Relaxed structures: MgAl2ZrO6

In MgAl2ZrO6, every Zr atom was replaced by Ti or Sn. Each began in the structure of MgAl2ZrO6, and the atoms and the lattice relaxed within its symmetry.

MgAl2ZrO6 (P-3m1), unstable to distortion according to a learned potential, relaxed in PBEsol (Quantum ESPRESSO):
{"group": "P-3m1", "cell": {"a": 3.29, "c": 11.276}, "sites": [["Al", "2d", "1/3", "2/3", 0.2444], ["Mg", "1a", 0, 0, 0], ["O", "2c", 0, 0, 0.282], ["O", "2d", "1/3", "2/3", 0.0931], ["O", "2d", "1/3", "2/3", 0.4225], ["Zr", "1b", 0, 0, 0.5]]}

MgAl2TiO6 (P-3m1), relaxed in PBEsol (Quantum ESPRESSO):
{"group": "P-3m1", "cell": {"a": 2.996, "c": 14.137}, "sites": [["Al", "2d", "1/3", "2/3", 0.1997], ["Mg", "1a", 0, 0, 0], ["O", "2c", 0, 0, 0.2417], ["O", "2d", "1/3", "2/3", 0.0795], ["O", "2d", "1/3", "2/3", 0.4332], ["Ti", "1b", 0, 0, 0.5]]}

MgAl2SnO6 (P-3m1), relaxed in r2SCAN (VASP):
{"group": "P-3m1", "cell": {"a": 3.083, "c": 13.689}, "sites": [["Al", "2d", "1/3", "2/3", 0.2041], ["Mg", "1a", 0, 0, 0], ["O", "2c", 0, 0, 0.2435], ["O", "2d", "1/3", "2/3", 0.0803], ["O", "2d", "1/3", "2/3", 0.424], ["Sn", "1b", 0, 0, 0.5]]}

MgAl2SnO6 (P-3m1), relaxed in PBEsol (Quantum ESPRESSO):
{"group": "P-3m1", "cell": {"a": 3.089, "c": 13.722}, "sites": [["Al", "2d", "1/3", "2/3", 0.2041], ["Mg", "1a", 0, 0, 0], ["O", "2c", 0, 0, 0.2443], ["O", "2d", "1/3", "2/3", 0.0801], ["O", "2d", "1/3", "2/3", 0.4234], ["Sn", "1b", 0, 0, 0.5]]}

MgAl2TiO6 (P-3m1), held on the lattice of MgAl2ZrO6, relaxed in r2SCAN (VASP):
{"group": "P-3m1", "cell": {"a": 3.286, "c": 11.287}, "sites": [["Al", "2d", "1/3", "2/3", 0.2508], ["Mg", "1a", 0, 0, 0], ["O", "2c", 0, 0, 0.2871], ["O", "2d", "1/3", "2/3", 0.0984], ["O", "2d", "1/3", "2/3", 0.4302], ["Ti", "1b", 0, 0, 0.5]]}

MgAl2TiO6 (P-3m1), held on the lattice of MgAl2ZrO6, relaxed in PBEsol (Quantum ESPRESSO):
{"group": "P-3m1", "cell": {"a": 3.29, "c": 11.276}, "sites": [["Al", "2d", "1/3", "2/3", 0.2517], ["Mg", "1a", 0, 0, 0], ["O", "2c", 0, 0, 0.2887], ["O", "2d", "1/3", "2/3", 0.0984], ["O", "2d", "1/3", "2/3", 0.4311], ["Ti", "1b", 0, 0, 0.5]]}
